Crystal record: KTl2VF6 (P-1)

The starting structure is that of KMoTl2F6 (Fm-3m), with Mo replaced by V.

VASP relaxed the atoms and the lattice in PBE+U, with PBE PAW potentials (F, K_sv, V_pv, Tl_d), a 520 eV cutoff, Gaussian smearing of 0.05 eV, U = 3.25 eV on V d and 4×4×4 k-points along the computed cell's own vectors. r2SCAN was run once at that geometry, with no U, from the same starting spins. The spins are collinear and spin–orbit coupling is left out, so no moment has an orbital part. An atom's moment is the part within a sphere round it, so the atoms' moments needn't add up to the cell's. In a test, such moments on V to Ni lay typically 0.2 to 0.4 μB from measured ordered moments. In a test, a search of spin orders like the one below ended with antiparallel spins for three in four known antiferromagnets, and with parallel ones for seven in eight ferromagnets.

Computing times, on virtual CPUs of a shared Intel Xeon server
Method | k-points | Work | Runs | Total CPU time
PBE+U (VASP) | 4×4×4 | 1 cell of 10 atoms, relaxed | 24 | 9.4 h
r2SCAN (VASP) | 4×4×4 | 1 cell of 10 atoms, fixed geometry | 1 | 5.4 h
A total includes any relaxation, mostly from another method's geometry, and further runs for band edges, spin states, other properties or references, whose cells and meshes can differ.

The PBE+U formation energy is against the pure elements, each relaxed by the same method but with no U on V. It includes the fitted corrections of Wang et al. (2021) that the Materials Project uses: −0.462 eV for each F and −1.700 eV for each V. In a test on known compounds, such values lay typically 0.05 eV per atom from measured enthalpies, and over 0.18 in one case of ten. It doesn't show whether the crystal is stable against other compounds.

The crystal is triclinic, P-1 (No. 2), with a = 6.199 Å, b = 6.305 Å, c = 6.397 Å, α = 62.7°, β = 62.6°, γ = 61.6°. These and the sites are of the conventional cell, and the computed one has 10 atoms.

Element | Site | Position | Spin moment in PBE+U (μB) | Spin moment in r2SCAN (μB)
F | 2i | 0.2758, 0.1593, 0.8237 | 0.00 | 0.01
F | 2i | 0.7664, 0.2823, 0.1454 | 0.00 | 0.00
F | 2i | 0.1354, 0.8126, 0.2846 | 0.00 | 0.00
K | 1h | 1/2, 1/2, 1/2 | 0.00 | 0.00
V | 1a | 0, 0, 0 | 1.89 | 1.85
Tl | 2i | 0.2532, 0.2438, 0.2285 | 0.00 | 0.00

Net spin moment of the 10-atom cell: PBE+U gives 2.00 μB, r2SCAN gives 2.00 μB
Formation energy: PBE+U gives −2.766 eV/atom
Volume: PBE+U gives 18.58 Å³ per atom

In PBE+U the state given has parallel spins, and a gap at the computed k-points. Its spins started with sizes of 3 μB on V. The crystal was first relaxed from a start with parallel spins, and two other patterns of signs were then tried at that geometry. The first state was taken further. The nearest other had antiparallel spins that cancel, and lay within 1 meV per atom of V of it, above or below. So small a difference leaves the true order open. While the symmetry was kept, the lowest of these states had partly filled d levels and no gap. So it was relaxed again with no symmetry, which lets the d orbitals fill otherwise. That lowered it by 99 meV per atom, and gave the structure and values here. The orders weren't compared again. Any distortions of under 0.02 Å were then averaged out. The crystal started in the space group Fm-3m and ended in P-1. That change may belong to this one state at 0 K, and need not be seen in a sample.